Trigonal Ni2AuInSb from first principles

This crystal was derived from Ni2CuInSb (P3m1; itself made from Ni3InSb by substitution) by replacing Cu by Au.

We optimised the atoms and lattice with plane-wave PBEsol in VASP, keeping the symmetry. For comparison we relaxed it with the machine-learned potential MACE-MPA-0.

Computing times, on virtual CPUs of a shared server
Method | k-points | One run
PBEsol (VASP) | 10×10×7 | 74 s on 1 CPU
r2SCAN (VASP) | 10×10×7 | 5.8 min on 2 CPUs
MACE-MPA-0 | n/a | under 1 s on 1 CPU
One run is the wall time to compute the 5-atom cell from scratch, at fixed geometry with those k-points, plus any analysis of its bands, orbitals and charges, which differs between methods.

The density of states is a broadened average over interpolated bands, and can be 20% or more from the value at the Fermi level itself. The properties listed below are for a state with no moment on Ni.

data_Ni2AuInSb
_symmetry_space_group_name_H-M 'P3m1'
_symmetry_Int_Tables_number 156
_cell_length_a 4.23
_cell_length_b 4.23
_cell_length_c 5.389
_cell_angle_alpha 90
_cell_angle_beta 90
_cell_angle_gamma 120
loop_
_atom_site_label
_atom_site_fract_x
_atom_site_fract_y
_atom_site_fract_z
Ni1 0.3333 0.6667 0.73
Ni2 0 0 0.4919
Au1 0.3333 0.6667 0.2278
In1 0 0 0.9857
Sb1 0.6667 0.3333 0.5647

Formation energy (eV/atom): PBEsol gives −0.201, MACE-MPA-0 gives −0.165
Volume per atom (Å³): PBEsol gives 16.71, MACE-MPA-0 gives 17.47
Bulk modulus (GPa): MACE-MPA-0 gives 106
Density of states at E_F (states/eV per atom): PBEsol gives 0.40

It has no band gap in PBEsol, and the states at the Fermi level are mainly Ni d.

At 0 K, MACE-MPA-0 finds no imaginary vibration in a supercell of 40 atoms.